Tetragonal KAcSnPbSe4 from first principles

KAcSnPbSe4 was built from NaAcPb2S4 (I4/mmm) by replacing S by Se, then replacing Na by K, then replacing 50% of the Pb by Sn in an ordered pattern.

We optimised the atoms and lattice with plane-wave HSE06 in our DFT code, keeping the symmetry. For comparison we relaxed it with r2SCAN (our DFT code) and the machine-learned potential PET-MAD-S 1.6.

Computing times, on virtual CPUs of a shared AMD EPYC server
Method | k-points | One run
HSE06 (our DFT code) | 6×6×6 | 3.2 min on 12 CPUs
HSE06 (VASP) | 3×3×3 | not given
r2SCAN (our DFT code) | 6×6×6 | 2.7 min on 1 CPU
mBJ (VASP) | 6×6×6 | not given
TASK (VASP) | 6×6×6 | not given
PET-MAD-S 1.6 | n/a | under 1 s on 1 CPU
One run is the wall time to compute the 8-atom cell from scratch, at fixed geometry with those k-points, plus any analysis of its bands, orbitals and charges, which differs between methods. Semilocal runs correct the energies, forces and stresses of HSE06 (VASP) for a coarse k-mesh, and a single run's time leaves them out.

A machine-learned potential finds that this structure, once disturbed, distorts and gains at least 14 meV per atom. Spin-orbit coupling is left out of the properties listed below, though the crystal holds Ac and Pb.

The crystal is tetragonal (I-4m2). Its primitive cell in extended XYZ format, in Å:
8
Lattice="-3.1234 3.1234 6.2851 3.1234 -3.1234 6.2851 3.1234 3.1234 -6.2851" pbc="T T T"
K 0 0 0
Se 0 3.123 0.051
Se 0 3.123 6.234
Se 0 0 3.223
Se 0 0 9.347
Sn 0 3.123 3.143
Pb 3.123 0 3.143
Ac 0 0 6.285

At 0 K, PBEsol in our DFT code finds it unstable, with imaginary vibration at the zone centre (down to 70i cm⁻¹).

Band gap (eV): HSE06 gives 0.83, r2SCAN gives 0.65
Formation energy (eV/atom): HSE06 gives −1.218, r2SCAN gives −1.284, PET-MAD-S 1.6 gives −1.251
Volume per atom (Å³): HSE06 gives 30.66, r2SCAN gives 30.74, PET-MAD-S 1.6 gives 30.78
Harmonic-mean electron mass (m_e): r2SCAN gives 0.149
Harmonic-mean hole mass (m_e): r2SCAN gives 0.12

In HSE06 the gap is direct. PBEsol in our DFT code disagrees on the band gap, giving 0.32 eV. TASK in the program VASP disagrees on the band gap, giving 1.15 eV.